MnCo2Ga4 (P4/mmm)

The starting structure is a calculated one from the Alexandria database (agm005981961).

We optimised the atoms and lattice with plane-wave PBEsol in VASP, keeping the symmetry. For comparison we relaxed it with the machine-learned potential PET-OMat-S.

Computing times, on virtual CPUs of a shared AMD EPYC server
Method | k-points | One run
PBEsol (VASP) | 10×10×7 | not given
MVS (VASP) | 10×10×7 | not given
PET-OMat-S | n/a | under 1 s on 1 CPU
PBEsol+DMFT (w2dynamics) | 10×10×6 | 16 min on 8 CPUs
One run is the wall time to compute the 7-atom cell from scratch, at fixed geometry with those k-points, plus any analysis of its bands, orbitals and charges, which differs between methods. DMFT's k-points and times are for primitive cells, which can have fewer atoms, and one run covers its bands and all the iterations of its loop.

The formation energy's elemental references include antiferromagnetic fcc Mn. The anisotropy is the energy with the spins across an axis, as a mean over such directions, less that with them along it. Here that axis is the crystal's main axis of symmetry. It is the spin-orbit part alone, with no dipolar or shape energy, for a perfectly ordered crystal at 0 K, from the magnetic force theorem on a finer k-mesh than the one listed (in the first method, 16×16×11). In tests on 17 metals, PBEsol gave the measured sign for 16, but came within a factor of two for only 10. Bulk MnCo2Ga4 was computed with parallel spins. At its relaxed geometry under PBEsol, one antiparallel start ends about 50 meV per magnetic atom higher, and no other order was tried. The k-mesh alone can make changes of about 3% in the density of states, so its trend here is hardly resolved.

The crystal is tetragonal (P4/mmm). Its primitive cell in extended XYZ format, in Å:
7
Lattice="3.9766 0 0 0 3.9766 0 0 0 5.734" pbc="T T T"
Mn 0 0 0
Co 0 0 2.867
Co 1.988 1.988 0
Ga 0 1.988 1.524
Ga 0 1.988 4.211
Ga 1.988 0 1.524
Ga 1.988 0 4.211

At 0 K, PET-OMat-S finds a vibration that is very soft or unstable.

Property | Method and value
Formation energy (eV/atom) | PBEsol gives −0.273, PET-OMat-S gives −0.232
Spin moment per atom (μB) | PBEsol gives 0.23
Volume per atom (Å³) | PBEsol gives 12.95, PET-OMat-S gives 13.64
Magnetocrystalline anisotropy (positive for an easy axis), in meV/atom | PBEsol gives 0.009

It has no band gap in PBEsol, and the states at the Fermi level are mainly Co d and Mn d. MVS in the program VASP disagrees on the spin moment per atom, giving 0.46 μB. r2SCAN in the program GPAW has no result, as it didn't converge within the allowed steps. Dynamical mean-field theory (PBEsol+DMFT in w2dynamics; U = 7.3 eV and J = 0.88 eV on Co d; U = 6 eV and J = 0.76 eV on Mn d) describes the paramagnet at 600 K. Such results depend on U and J. The paramagnet is a metal whose quasiparticles are damped, so its mass enhancement is rough. It has a mass enhancement of 2.8 and unscreened d moments of up to 1.6 μB.